Computed properties of ScNb2O6 (P21/c)

The starting structure is a calculated one from the Open Quantum Materials Database.

Method
The geometry is from r2SCAN (our DFT code, 500 eV cutoff) under symmetry constraints. Single-point runs followed with the hybrid HSE06 (our DFT code). Values from PBEsol (our DFT code) and the machine-learned potential SevenNet-l3i5 follow a separate relaxation.

Computing times, on virtual CPUs of a shared AMD EPYC server
Method | k-points | One run
r2SCAN (our DFT code) | 4×6×5 | 88 s on 1 CPU
r2SCAN (VASP) | 4×6×5 | not given
PBEsol (our DFT code) | 4×6×5 | 54 s on 1 CPU
MS-B86bl (VASP) | 4×6×5 | not given
r2SCAN (our DFT code, second run) | 4×6×5 | 57 s on 1 CPU
HSE06 (our DFT code) | 4×6×5 | 2.3 min on 6 CPUs
SevenNet-l3i5 | n/a | under 1 s on 1 CPU
PBEsol+DMFT (w2dynamics) | 8×6×4 | not given
One run is the wall time to compute the 18-atom cell from scratch, at fixed geometry with those k-points, plus any analysis of its bands, orbitals and charges, which differs between methods. DMFT's k-points and times are for primitive cells, which can have fewer atoms, and one run covers its bands and all the iterations of its loop.

HSE06 tends to make a metal's bands too wide and its moments too large, so a GGA is often nearer to measurement. The density of states is a broadened average over interpolated bands, and can be 20% or more from the value at the Fermi level itself.

Structure
data_ScNb2O6
_symmetry_space_group_name_H-M 'P21/c'
_symmetry_Int_Tables_number 14
_cell_length_a 7.874
_cell_length_b 4.772
_cell_length_c 5.692
_cell_angle_alpha 90
_cell_angle_beta 93.93
_cell_angle_gamma 90
loop_
_atom_site_label
_atom_site_fract_x
_atom_site_fract_y
_atom_site_fract_z
O1 0.1098 0.189 0.3051
O2 0.2446 0.7932 0.0573
O3 0.4384 0.3074 0.1419
Sc1 0 0 0
Nb1 0.3272 0.0056 0.3438

Properties
Property | r2SCAN | HSE06 | PBEsol | SevenNet-l3i5
Formation energy (eV/atom) | −3.130 | n/a | −2.942 | −2.775
Volume per atom (Å³) | 11.85 | n/a | 11.72 | 12.27
Bulk modulus (GPa) | n/a | n/a | 205 | 186
Density of states within 0.4 eV of E_F (states/eV per atom) | 0.39 | 0.27 | 0.38 | n/a
Shear modulus (GPa) | n/a | n/a | 90 | 65
Debye temperature from elasticity (K) | n/a | n/a | 613 | 528

It has no band gap in r2SCAN, and the states at the Fermi level are mainly Nb d. It has none in HSE06 either. Dynamical mean-field theory (PBEsol+DMFT in w2dynamics; U = 3.1 eV and J = 0.48 eV on Nb d; a static U of 8 eV on O p) describes the paramagnet at 600 K. Such results depend on U and J, and some true Mott insulators stay metals. The paramagnet is a Fermi liquid. It has a mass enhancement of 1.2 and no large unscreened d moment.

Stability
At 0 K, PBEsol finds no imaginary vibration at the zone centre, though SevenNet-l3i5 finds it unstable, with imaginary vibration in a supercell of 72 atoms (down to 111i cm⁻¹).